Relaxed structures from a DFT study of P on O's site in Al2O3 (R-3c)

They can include metastable forms and reference structures, such as a clean host or a free molecule. Learned potentials proposed many of the starting structures, and made any amorphous part.

A periodic cell (Al76O113P, charge +3), relaxed in r2SCAN:
190
Lattice="7.1392 9.6176 4.3319 11.8987 -1.3739 -4.3319 -4.7595 10.9915 -4.3319" pbc="T T T"
Al 7.144 9.619 -8.258
O 7.903 8.102 -7.66
O 5.456 9.719 -7.656
O 8.064 11.056 -7.679
Al 9.49 11.034 -6.361
Al 7.145 6.87 -6.325
Al 4.77 10.975 -6.31
O 6.387 8.357 -5.525
O 6.43 10.965 -5.479
O 8.785 4.237 -5.418
O 6.232 5.518 -5.428
O 10.963 5.495 -5.417
O 4.051 6.781 -5.425
O 8.772 6.797 -5.418
O 11.127 8.347 -5.417
O 1.654 8.367 -5.418
O 3.867 9.625 -5.421
O 1.649 10.88 -5.42
O 11.103 10.873 -5.427
O 8.771 12.442 -5.415
O 4.044 12.451 -5.423
O 6.218 13.735 -5.416
O 10.969 13.738 -5.425
O 8.794 14.994 -5.422
P 7.381 9.641 -5.236
Al 7.128 4.124 -4.579
Al 11.907 4.14 -4.581
Al 0.013 8.239 -4.582
Al 4.758 8.261 -4.552
Al 2.385 12.358 -4.58
Al 11.883 12.363 -4.583
Al 9.506 16.483 -4.578
Al 9.595 8.103 -4.454
Al 7.141 12.42 -4.525
Al 11.879 1.461 -4.097
Al 9.519 5.431 -4.082
Al 4.769 5.513 -4.104
Al -2.32 9.577 -4.092
Al 2.366 9.623 -4.092
Al 11.877 9.624 -4.104
Al 4.753 13.727 -4.093
Al 9.531 13.758 -4.088
Al 11.838 17.823 -4.09
O 8.046 -0.008 -3.267
O 10.234 1.256 -3.283
O 7.861 2.843 -3.251
O 12.641 2.876 -3.255
O 5.686 4.134 -3.253
O 10.449 4.09 -3.254
O 3.12 5.404 -3.254
O 12.631 5.375 -3.257
O 0.725 6.989 -3.257
O 5.501 6.999 -3.257
O -1.453 8.223 -3.253
O 12.79 8.247 -3.253
O 0.703 9.515 -3.257
O 10.184 9.496 -3.299
O 12.601 11.101 -3.255
O 0.9 12.369 -3.25
O 3.103 13.613 -3.25
O 12.634 13.629 -3.254
O -1.657 13.65 -3.274
O 10.261 15.241 -3.26
O 15.021 15.216 -3.263
O 8.069 16.496 -3.255
O 12.831 16.48 -3.288
O 10.229 17.757 -3.253
O 7.878 5.346 -3.243
O 10.276 6.915 -3.22
O 3.292 8.252 -3.249
O 5.431 9.517 -3.172
O -1.699 11.105 -3.239
O 3.085 11.104 -3.246
O 5.689 12.369 -3.24
O 10.452 12.389 -3.248
O 7.878 13.667 -3.245
O 5.491 15.21 -3.244
O 8.135 8.078 -3.131
O 7.922 11.233 -3.133
Al 7.211 9.601 -3.01
Al 9.512 2.727 -2.404
Al 4.765 2.764 -2.412
Al 14.287 2.776 -2.41
Al 7.117 6.762 -2.381
Al 11.928 6.843 -2.401
Al -2.372 6.852 -2.41
Al 2.366 6.877 -2.419
Al -0.023 11 -2.412
Al 4.707 11.038 -2.398
Al 9.588 11.036 -2.389
Al 14.257 10.991 -2.412
Al 2.379 15.097 -2.407
Al 7.148 15.142 -2.412
Al 11.909 15.119 -2.415
Al 9.505 19.241 -2.405
Al 4.761 0.01 -1.931
Al 7.146 4.085 -1.926
Al 11.894 4.114 -1.927
Al 2.397 4.152 -1.94
Al -0.005 8.241 -1.938
Al 4.702 8.249 -1.907
Al 9.535 8.155 -1.851
Al 14.252 8.253 -1.937
Al 2.351 12.367 -1.93
Al 7.169 12.433 -1.882
Al 11.911 12.389 -1.93
Al 16.644 12.361 -1.932
Al 0.005 16.482 -1.931
Al 4.762 16.458 -1.928
Al 9.53 16.496 -1.927
O 6.426 8.183 -1.151
O 8.7 9.702 -1.187
O 4.024 1.486 -1.096
O 6.213 2.739 -1.085
O 1.446 2.774 -1.134
O -0.734 3.992 -1.095
O 4.034 4.015 -1.083
O 8.789 3.988 -1.08
O 1.65 5.617 -1.093
O 6.405 5.602 -1.075
O 11.179 5.596 -1.081
O 15.95 5.622 -1.094
O 3.835 6.874 -1.078
O 13.355 6.87 -1.089
O 1.637 8.138 -1.094
O 11.167 8.132 -1.075
O 15.918 8.12 -1.122
O 4.007 9.744 -1.057
O 13.537 9.732 -1.085
O 1.42 10.997 -1.086
O 6.251 10.963 -1.136
O 10.961 10.978 -1.089
O 15.724 10.99 -1.102
O 4.029 12.253 -1.079
O 13.543 12.254 -1.087
O 1.637 13.844 -1.085
O 6.409 13.865 -1.067
O 11.182 13.867 -1.087
O 3.832 15.103 -1.078
O 8.603 15.13 -1.089
O 1.651 16.368 -1.098
O 6.411 16.382 -1.088
O 4.045 17.973 -1.12
O 6.187 19.258 -1.086
O 8.595 6.821 -1.02
O 8.815 12.272 -1.036
Al 2.402 1.451 -0.291
Al 16.582 9.62 -0.266
Al 2.41 17.796 -0.272
Al 4.75 5.497 -0.24
Al 9.537 5.452 -0.227
Al 2.344 9.622 -0.245
Al 7.123 9.618 -0.223
Al 11.899 9.614 -0.238
Al 4.757 13.744 -0.239
Al 9.537 13.778 -0.241
Al 4.777 2.762 0.237
Al 2.372 6.872 0.228
Al 11.906 6.862 0.241
Al 4.714 10.993 0.242
Al 14.257 10.997 0.24
Al 2.377 15.089 0.241
Al 7.139 15.127 0.234
Al 7.163 6.828 0.259
Al 9.536 11.044 0.257
O 5.491 4.246 1.079
O 3.315 5.515 1.081
O 8.066 5.473 1.101
O 10.262 6.736 1.076
O 5.511 6.797 1.091
O 3.079 8.359 1.068
O 7.876 8.359 1.063
O 12.605 8.362 1.087
O 5.673 9.609 1.062
O 10.384 9.621 1.082
O 3.081 10.882 1.082
O 7.86 10.888 1.059
O 12.603 10.88 1.076
O 5.504 12.44 1.089
O 10.261 12.499 1.09
O 3.304 13.726 1.081
O 8.072 13.769 1.069
O 5.49 14.985 1.087
Al 4.699 8.249 1.899
Al 9.54 8.19 1.896
Al 7.168 12.417 1.895
Al 7.133 9.621 2.236
O 6.311 8.335 3.332
O 8.656 9.55 3.339
O 6.435 10.983 3.327

A periodic cell (Al76O113P, atomic moments summing to 0.6 μB), relaxed in r2SCAN:
190
Lattice="7.1392 9.6176 4.3319 11.8987 -1.3739 -4.3319 -4.7595 10.9915 -4.3319" pbc="T T T"
O 8.055 11.059 -7.686
O 7.853 8.162 -7.57
O 5.436 9.74 -7.61
Al 7.042 9.725 -6.815
Al 9.71 11.245 -6.385
Al 4.699 11.005 -6.261
Al 7.136 6.895 -6.227
O 11.291 10.938 -5.459
O 8.801 12.562 -5.454
O 8.788 4.196 -5.403
O 6.214 5.492 -5.411
O 10.986 5.483 -5.411
O 4.004 6.738 -5.414
O 8.798 6.674 -5.372
O 1.639 8.35 -5.418
O 6.319 8.316 -5.389
O 11.291 8.303 -5.368
O 3.809 9.613 -5.416
P 8.778 9.619 -5.416
O 1.64 10.884 -5.414
O 6.318 10.914 -5.439
O 4.007 12.486 -5.416
O 6.216 13.729 -5.414
O 10.991 13.76 -5.42
O 8.791 15.036 -5.424
Al 7.125 4.111 -4.572
Al 11.916 4.129 -4.576
Al -0.006 8.249 -4.574
Al 4.701 8.217 -4.57
Al 7.138 12.333 -4.599
Al 2.374 12.366 -4.567
Al 11.936 12.394 -4.565
Al 9.522 16.493 -4.567
Al 9.71 7.991 -4.442
Al 11.881 1.41 -4.127
Al 9.5 5.399 -4.077
Al 4.757 5.489 -4.093
Al -2.375 9.646 -4.081
Al 2.372 9.622 -4.095
Al 11.931 9.625 -4.085
Al 4.766 13.731 -4.087
Al 9.521 13.741 -4.1
Al 11.885 17.853 -4.101
Al 7.042 9.507 -4.016
O 10.229 1.268 -3.273
O 12.628 2.884 -3.268
O 5.678 4.115 -3.257
O 3.105 5.383 -3.26
O 3.285 8.238 -3.253
O 0.737 9.503 -3.253
O 3.108 11.105 -3.251
O 7.853 11.072 -3.259
O -1.579 11.161 -3.329
O 10.442 12.348 -3.268
O 0.937 12.379 -3.263
O 7.869 13.614 -3.26
O -1.623 13.743 -3.315
O 10.248 15.22 -3.254
O 8.038 0 -3.249
O 7.863 2.847 -3.245
O 10.446 4.093 -3.24
O 7.861 5.353 -3.229
O 12.637 5.387 -3.247
O 10.274 6.867 -3.18
O 0.729 6.979 -3.249
O 5.472 6.964 -3.227
O 12.838 8.239 -3.231
O -1.459 8.264 -3.229
O 5.438 9.491 -3.218
O 10.32 9.451 -3.167
O 12.641 11.111 -3.244
O 5.679 12.356 -3.246
O 3.118 13.632 -3.244
O 12.633 13.633 -3.248
O 5.49 15.217 -3.241
O 15.012 15.24 -3.233
O 8.059 16.481 -3.243
O 12.817 16.493 -3.248
O 10.241 17.746 -3.248
O 8.055 8.175 -3.143
Al 4.753 2.749 -2.425
Al 9.514 2.732 -2.399
Al 14.269 2.848 -2.419
Al 7.122 6.83 -2.37
Al -2.376 6.869 -2.396
Al 2.385 6.862 -2.411
Al 11.931 6.854 -2.37
Al 0.032 10.991 -2.41
Al 4.747 10.998 -2.395
Al 9.523 10.966 -2.415
Al 14.282 10.995 -2.404
Al 2.39 15.116 -2.398
Al 7.139 15.101 -2.41
Al 11.9 15.117 -2.406
Al 9.502 19.228 -2.405
Al 4.754 0.006 -1.926
Al 2.389 4.133 -1.947
Al 7.144 4.107 -1.923
Al 11.887 4.117 -1.919
Al 0.033 8.223 -1.933
Al 4.753 8.238 -1.911
Al 9.498 8.229 -1.859
Al 14.279 8.249 -1.925
Al 2.387 12.378 -1.924
Al 7.136 12.361 -1.935
Al 11.894 12.358 -1.925
Al 16.659 12.357 -1.932
Al 0.022 16.5 -1.923
Al 4.762 16.494 -1.91
Al 9.505 16.48 -1.93
O 4.027 1.51 -1.109
O 6.22 2.748 -1.088
O 1.459 2.772 -1.129
O -0.726 4.023 -1.094
O 4.046 4.03 -1.106
O 8.794 4.004 -1.076
O 1.66 5.61 -1.092
O 6.416 5.594 -1.072
O 11.182 5.59 -1.057
O 15.932 5.611 -1.082
O 3.841 6.868 -1.083
O 13.362 6.872 -1.072
O 1.675 8.123 -1.085
O 6.397 8.121 -1.058
O 11.167 8.109 -1.055
O 15.921 8.134 -1.089
O 4.029 9.729 -1.074
O 8.784 9.728 -1.068
O 13.544 9.729 -1.081
O 1.492 10.996 -1.082
O 6.216 10.987 -1.084
O 10.975 10.989 -1.079
O 15.727 10.99 -1.09
O 8.788 12.246 -1.099
O 4.034 12.258 -1.082
O 13.543 12.251 -1.082
O 6.409 13.848 -1.087
O 11.166 13.843 -1.093
O 1.679 13.872 -1.078
O 3.849 15.122 -1.07
O 8.591 15.107 -1.092
O 1.662 16.386 -1.073
O 6.41 16.376 -1.074
O 4.032 17.981 -1.065
O 6.215 19.237 -1.085
O 8.6 6.845 -1.035
Al 2.359 1.389 -0.306
Al 16.646 9.624 -0.257
Al 9.513 13.734 -0.256
Al 4.764 5.504 -0.241
Al 9.526 5.478 -0.219
Al 2.387 9.617 -0.236
Al 7.13 9.613 -0.235
Al 11.895 9.612 -0.24
Al 4.763 13.742 -0.241
Al 2.381 17.871 -0.227
Al 4.791 2.772 0.207
Al 2.386 6.886 0.232
Al 4.758 10.993 0.243
Al 9.516 10.991 0.234
Al 14.267 10.989 0.24
Al 7.138 15.115 0.234
Al 7.148 6.866 0.262
Al 11.894 6.864 0.261
Al 2.396 15.128 0.25
O 5.501 4.244 1.081
O 3.317 5.531 1.076
O 8.066 5.493 1.103
O 5.498 6.763 1.093
O 10.248 6.752 1.103
O 3.115 8.359 1.083
O 7.867 8.356 1.092
O 12.621 8.354 1.089
O 5.679 9.62 1.084
O 10.436 9.617 1.084
O 3.113 10.885 1.088
O 7.865 10.881 1.075
O 12.621 10.878 1.078
O 5.489 12.482 1.075
O 10.244 12.48 1.066
O 3.305 13.744 1.086
O 8.059 13.744 1.064
O 5.49 15.007 1.085
Al 4.76 8.249 1.925
Al 9.516 8.243 1.933
Al 7.143 12.371 1.905
Al 7.131 9.624 2.402
O 8.785 9.508 3.235
O 6.394 11.114 3.224
O 6.216 8.251 3.254

A periodic cell (Al76O113P, charge +2, atomic moments summing to 0.7 μB), relaxed in r2SCAN:
190
Lattice="7.1392 9.6176 4.3319 11.8987 -1.3739 -4.3319 -4.7595 10.9915 -4.3319" pbc="T T T"
O 8.051 11.11 -7.683
O 5.413 9.751 -7.622
O 8.123 8.433 -7.206
Al 6.948 9.933 -6.844
Al 9.639 11.267 -6.38
Al 4.653 11.031 -6.253
Al 7.124 6.849 -6.176
P 8.854 9.249 -5.875
O 8.778 4.195 -5.415
O 6.208 5.481 -5.41
O 10.982 5.488 -5.416
O 8.79 6.645 -5.352
O 4.039 6.758 -5.435
O 11.283 8.293 -5.355
O 1.656 8.354 -5.423
O 6.4 8.368 -5.381
O 3.827 9.62 -5.418
O 1.645 10.884 -5.415
O 6.357 10.911 -5.433
O 11.18 10.897 -5.441
O 4.009 12.494 -5.404
O 8.779 12.526 -5.443
O 6.214 13.734 -5.413
O 10.97 13.74 -5.435
O 8.792 15.022 -5.423
Al 7.123 4.097 -4.565
Al 11.919 4.142 -4.583
Al 0.023 8.237 -4.578
Al 4.721 8.234 -4.564
Al 2.365 12.37 -4.563
Al 7.136 12.367 -4.578
Al 11.913 12.379 -4.57
Al 9.524 16.494 -4.572
Al 9.705 7.973 -4.378
Al 11.866 1.454 -4.156
Al -2.289 9.633 -4.165
Al 9.498 5.381 -4.073
Al 4.754 5.488 -4.092
Al 2.379 9.626 -4.095
Al 11.929 9.613 -4.077
Al 4.762 13.74 -4.083
Al 9.525 13.748 -4.098
Al 11.884 17.861 -4.111
Al 7.061 9.537 -4.009
O 10.235 1.26 -3.258
O 12.627 2.89 -3.271
O 5.677 4.118 -3.258
O 3.105 5.392 -3.27
O 0.731 6.985 -3.256
O 5.487 6.977 -3.25
O 3.297 8.244 -3.259
O 10.264 9.447 -3.252
O 0.737 9.507 -3.255
O 7.896 11.034 -3.341
O -1.585 11.133 -3.295
O 12.626 11.11 -3.255
O 0.921 12.382 -3.253
O 5.693 12.352 -3.252
O 10.44 12.355 -3.273
O 7.873 13.608 -3.258
O 12.635 13.643 -3.255
O -1.642 13.727 -3.319
O 10.266 15.231 -3.264
O 15.008 15.31 -3.252
O 10.252 17.749 -3.253
O 8.033 0.006 -3.25
O 7.862 2.847 -3.245
O 10.448 4.087 -3.241
O 7.859 5.353 -3.232
O 12.637 5.387 -3.249
O 10.272 6.848 -3.154
O 8.082 8.199 -3.211
O 12.831 8.239 -3.228
O -1.46 8.272 -3.233
O 5.452 9.503 -3.228
O 3.104 11.109 -3.248
O 3.113 13.63 -3.243
O 5.485 15.221 -3.236
O 8.068 16.482 -3.245
O 12.9 16.548 -3.242
Al 9.512 2.743 -2.396
Al 4.75 2.755 -2.431
Al 14.262 2.855 -2.432
Al 7.129 6.837 -2.386
Al 11.938 6.848 -2.364
Al -2.367 6.867 -2.398
Al 2.39 6.87 -2.417
Al 0.057 10.991 -2.395
Al 4.746 11.001 -2.393
Al 9.525 10.968 -2.43
Al 14.274 10.993 -2.408
Al 2.377 15.103 -2.414
Al 7.142 15.109 -2.411
Al 11.906 15.119 -2.408
Al 9.5 19.226 -2.412
Al 2.385 4.145 -1.962
Al -0.01 16.484 -1.953
Al 4.766 0.012 -1.94
Al 7.138 4.11 -1.921
Al 11.884 4.122 -1.92
Al 0.037 8.221 -1.934
Al 4.755 8.244 -1.914
Al 14.28 8.249 -1.927
Al 2.391 12.378 -1.922
Al 7.13 12.373 -1.926
Al 11.89 12.364 -1.927
Al 16.653 12.36 -1.938
Al 4.76 16.49 -1.911
Al 9.518 16.483 -1.933
Al 9.506 8.229 -1.839
O 4.02 1.496 -1.1
O 6.212 2.745 -1.089
O 1.449 2.785 -1.143
O -0.732 4.034 -1.103
O 4.034 4.024 -1.113
O 8.789 4.008 -1.074
O 1.66 5.619 -1.099
O 6.413 5.601 -1.078
O 15.952 5.608 -1.078
O 3.846 6.872 -1.091
O 13.366 6.873 -1.072
O 1.677 8.132 -1.09
O 6.41 8.129 -1.08
O 11.168 8.119 -1.064
O 15.934 8.128 -1.098
O 4.032 9.735 -1.077
O 8.782 9.728 -1.086
O 13.547 9.729 -1.084
O 1.472 11.006 -1.079
O 6.225 10.989 -1.096
O 10.969 10.978 -1.104
O 15.725 10.994 -1.094
O 8.784 12.241 -1.118
O 13.536 12.249 -1.088
O 4.037 12.262 -1.085
O 1.656 13.852 -1.083
O 6.407 13.857 -1.092
O 11.164 13.851 -1.099
O 3.829 15.131 -1.064
O 8.595 15.114 -1.1
O 1.623 16.337 -1.098
O 6.407 16.386 -1.077
O 6.227 19.232 -1.101
O 11.184 5.592 -1.048
O 8.593 6.853 -1.048
O 4.004 18.006 -1.027
Al 2.353 1.427 -0.334
Al 4.76 5.501 -0.26
Al 16.634 9.635 -0.273
Al 9.511 13.737 -0.268
Al 2.321 17.767 -0.328
Al 9.522 5.48 -0.223
Al 2.388 9.621 -0.238
Al 7.131 9.617 -0.241
Al 11.899 9.616 -0.247
Al 4.762 13.746 -0.246
Al 4.783 2.77 0.204
Al 2.383 6.891 0.222
Al 4.757 10.995 0.242
Al 9.517 10.998 0.222
Al 14.262 10.993 0.236
Al 2.389 15.103 0.249
Al 7.136 15.119 0.23
Al 7.14 6.866 0.25
Al 11.897 6.861 0.262
O 5.49 4.242 1.067
O 3.313 5.533 1.067
O 8.059 5.502 1.113
O 5.499 6.767 1.095
O 10.239 6.757 1.106
O 3.111 8.359 1.079
O 7.865 8.357 1.09
O 12.619 8.355 1.084
O 5.684 9.618 1.087
O 10.433 9.625 1.076
O 3.109 10.886 1.082
O 7.869 10.88 1.073
O 12.615 10.881 1.074
O 5.486 12.484 1.071
O 10.243 12.482 1.055
O 3.299 13.746 1.084
O 8.058 13.749 1.051
O 5.483 15.011 1.075
Al 4.751 8.249 1.91
Al 9.516 8.257 1.893
Al 7.142 12.378 1.886
Al 7.135 9.632 2.396
O 6.396 11.118 3.229
O 6.262 8.255 3.297
O 8.788 9.51 3.262

A periodic cell (Al76O113P, charge +5), relaxed in r2SCAN:
190
Lattice="7.1392 9.6176 4.3319 11.8987 -1.3739 -4.3319 -4.7595 10.9915 -4.3319" pbc="T T T"
Al 7.128 9.624 -8.298
O 7.907 8.165 -7.567
O 5.461 9.707 -7.614
O 8.055 11.018 -7.589
Al 9.615 11.143 -6.388
Al 7.161 6.812 -6.314
Al 4.69 10.978 -6.317
O 8.783 4.24 -5.42
O 6.225 5.516 -5.415
O 10.957 5.495 -5.405
O 4.045 6.782 -5.415
O 8.765 6.808 -5.407
O 1.644 8.364 -5.412
O 6.401 8.377 -5.429
O 11.124 8.356 -5.411
O 3.854 9.619 -5.414
P 7.313 9.615 -5.415
O 1.644 10.88 -5.419
O 6.403 10.855 -5.399
O 11.128 10.885 -5.416
O 4.041 12.449 -5.411
O 8.771 12.423 -5.42
O 6.223 13.709 -5.41
O 10.967 13.738 -5.43
O 8.792 14.987 -5.412
Al 7.128 4.116 -4.574
Al 11.905 4.135 -4.577
Al 0.003 8.232 -4.579
Al 2.375 12.363 -4.575
Al 11.9 12.376 -4.568
Al 9.503 16.484 -4.574
Al 4.688 8.255 -4.513
Al 7.164 12.419 -4.513
Al 9.611 8.091 -4.442
Al 11.883 1.455 -4.071
Al 9.518 5.42 -4.081
Al 4.757 5.505 -4.093
Al -2.318 9.587 -4.064
Al 2.339 9.631 -4.093
Al 11.893 9.622 -4.091
Al 4.757 13.729 -4.086
Al 9.546 13.761 -4.088
Al 11.829 17.823 -4.071
O 8.034 -0.015 -3.262
O 10.447 4.082 -3.25
O 3.111 5.406 -3.252
O 0.717 6.986 -3.25
O 5.485 7.011 -3.256
O 0.695 9.513 -3.253
O 10.2 9.481 -3.287
O 7.909 11.069 -3.259
O 10.45 12.385 -3.254
O -1.65 13.69 -3.297
O 10.262 15.241 -3.258
O 15.026 15.226 -3.259
O 8.065 16.484 -3.251
O 10.243 1.229 -3.241
O 7.862 2.845 -3.248
O 12.642 2.874 -3.246
O 5.688 4.138 -3.248
O 7.876 5.36 -3.25
O 12.623 5.372 -3.249
O 10.241 6.919 -3.201
O -1.458 8.225 -3.242
O 8.051 8.217 -3.24
O 12.785 8.239 -3.247
O 3.277 8.264 -3.236
O 5.46 9.53 -3.214
O -1.696 11.13 -3.21
O 3.073 11.104 -3.246
O 12.601 11.105 -3.247
O 5.707 12.347 -3.247
O 0.899 12.377 -3.247
O 3.11 13.611 -3.243
O 7.89 13.62 -3.237
O 12.636 13.635 -3.249
O 5.497 15.204 -3.244
O 12.848 16.501 -3.248
O 10.221 17.753 -3.247
Al 7.128 9.611 -2.529
Al 9.507 2.728 -2.399
Al 4.765 2.767 -2.415
Al 14.288 2.82 -2.417
Al -2.358 6.842 -2.409
Al 7.124 6.786 -2.426
Al 11.924 6.839 -2.391
Al 2.352 6.869 -2.412
Al -0.002 10.997 -2.405
Al 4.685 11.03 -2.423
Al 9.583 11.024 -2.431
Al 14.254 10.993 -2.402
Al 2.386 15.098 -2.405
Al 7.146 15.135 -2.407
Al 11.902 15.116 -2.405
Al 9.479 19.227 -2.405
Al 4.758 0.013 -1.928
Al 2.398 4.149 -1.935
Al 7.143 4.099 -1.922
Al 11.888 4.11 -1.919
Al -0.008 8.241 -1.931
Al 9.55 8.169 -1.869
Al 4.675 8.251 -1.908
Al 14.244 8.253 -1.927
Al 2.356 12.373 -1.922
Al 7.168 12.435 -1.9
Al 11.907 12.38 -1.921
Al 16.641 12.358 -1.926
Al 0.012 16.484 -1.931
Al 4.762 16.459 -1.922
Al 9.521 16.49 -1.922
O 6.441 8.271 -1.199
O 8.653 9.679 -1.197
O 6.329 10.895 -1.2
O 4.027 1.49 -1.093
O 6.217 2.748 -1.083
O 1.437 2.762 -1.106
O -0.739 3.975 -1.08
O 4.039 4.022 -1.086
O 8.791 3.99 -1.08
O 1.647 5.611 -1.087
O 6.405 5.642 -1.086
O 11.172 5.594 -1.079
O 15.962 5.622 -1.082
O 3.833 6.881 -1.078
O 8.575 6.851 -1.059
O 13.353 6.867 -1.083
O 1.633 8.137 -1.089
O 11.162 8.129 -1.072
O 15.923 8.114 -1.109
O 13.534 9.732 -1.076
O 4.018 9.752 -1.057
O 1.427 10.998 -1.081
O 10.94 10.963 -1.095
O 15.729 10.987 -1.09
O 4.057 12.239 -1.083
O 8.803 12.242 -1.073
O 13.54 12.253 -1.081
O 1.646 13.848 -1.079
O 6.41 13.85 -1.073
O 11.176 13.861 -1.084
O 3.834 15.105 -1.072
O 8.596 15.117 -1.091
O 1.651 16.373 -1.091
O 6.405 16.377 -1.084
O 4.039 17.986 -1.092
O 6.179 19.267 -1.071
Al 2.416 1.448 -0.296
Al 16.571 9.616 -0.258
Al 2.407 17.788 -0.263
Al 4.749 5.508 -0.245
Al 9.535 5.458 -0.232
Al 2.338 9.617 -0.238
Al 11.896 9.608 -0.236
Al 4.762 13.743 -0.236
Al 9.53 13.77 -0.244
Al 7.134 9.618 -0.106
Al 4.795 2.779 0.226
Al 2.363 6.878 0.23
Al 11.9 6.855 0.247
Al 14.246 11 0.243
Al 2.383 15.084 0.244
Al 7.141 15.123 0.236
Al 7.168 6.81 0.26
Al 4.681 10.993 0.262
Al 9.549 11.048 0.254
O 5.5 4.263 1.075
O 3.321 5.535 1.084
O 8.073 5.475 1.093
O 10.25 6.736 1.081
O 5.521 6.82 1.084
O 3.075 8.363 1.073
O 7.867 8.354 1.084
O 12.59 8.357 1.093
O 5.674 9.619 1.084
O 10.369 9.619 1.085
O 3.07 10.881 1.089
O 7.866 10.883 1.082
O 12.594 10.879 1.076
O 5.515 12.418 1.085
O 10.254 12.499 1.084
O 3.31 13.718 1.082
O 8.074 13.757 1.071
O 5.496 14.974 1.093
Al 4.683 8.245 1.904
Al 9.548 8.188 1.912
Al 7.167 12.425 1.905
Al 7.135 9.618 2.274
O 6.33 8.341 3.37
O 8.654 9.556 3.366
O 6.441 10.966 3.368
